Relaxed structures: NbTaN2

Biaxial strain was applied to NbTaN2 in the (0001) plane. Positive strain is tensile. The atoms and the rest of the lattice relaxed, so that the only stress is the imposed one.

NbTaN2 (P-6m2), relaxed in PBE (VASP):
{"group": "P-6m2", "cell": {"a": 2.976, "c": 16.8}, "sites": [["N", "2g", 0, 0, 0.0836], ["N", "2g", 0, 0, 0.2502], ["N", "2g", 0, 0, 0.417], ["Nb", "1f", "2/3", "1/3", 0.5], ["Nb", "2h", "1/3", "2/3", 0.3343], ["Ta", "1c", "1/3", "2/3", 0], ["Ta", "2i", "2/3", "1/3", 0.1677]]}

NbTaN2 (P-6m2), -0.5% biaxial strain in the (0001) plane, relaxed in PBE (VASP):
{"group": "P-6m2", "cell": {"a": 2.961, "c": 16.845}, "sites": [["N", "2g", 0, 0, 0.0836], ["N", "2g", 0, 0, 0.2503], ["N", "2g", 0, 0, 0.417], ["Nb", "1f", "2/3", "1/3", 0.5], ["Nb", "2h", "1/3", "2/3", 0.3343], ["Ta", "1c", "1/3", "2/3", 0], ["Ta", "2i", "2/3", "1/3", 0.1677]]}

NbTaN2 (P-6m2), -1% biaxial strain in the (0001) plane, relaxed in PBE (VASP):
{"group": "P-6m2", "cell": {"a": 2.946, "c": 16.891}, "sites": [["N", "2g", 0, 0, 0.0836], ["N", "2g", 0, 0, 0.2503], ["N", "2g", 0, 0, 0.417], ["Nb", "1f", "2/3", "1/3", 0.5], ["Nb", "2h", "1/3", "2/3", 0.3343], ["Ta", "1c", "1/3", "2/3", 0], ["Ta", "2i", "2/3", "1/3", 0.1677]]}

NbTaN2 (P-6m2), -1.5% biaxial strain in the (0001) plane, relaxed in PBE (VASP):
{"group": "P-6m2", "cell": {"a": 2.931, "c": 16.938}, "sites": [["N", "2g", 0, 0, 0.0836], ["N", "2g", 0, 0, 0.2503], ["N", "2g", 0, 0, 0.417], ["Nb", "1f", "2/3", "1/3", 0.5], ["Nb", "2h", "1/3", "2/3", 0.3343], ["Ta", "1c", "1/3", "2/3", 0], ["Ta", "2i", "2/3", "1/3", 0.1677]]}

NbTaN2 (P-6m2), -1.5% biaxial strain in the (0001) plane, other dimensions held, relaxed in PBE (VASP):
{"group": "P-6m2", "cell": {"a": 2.931, "c": 16.8}, "sites": [["N", "2g", 0, 0, 0.0836], ["N", "2g", 0, 0, 0.2504], ["N", "2g", 0, 0, 0.417], ["Nb", "1f", "2/3", "1/3", 0.5], ["Nb", "2h", "1/3", "2/3", 0.3344], ["Ta", "1c", "1/3", "2/3", 0], ["Ta", "2i", "2/3", "1/3", 0.1677]]}
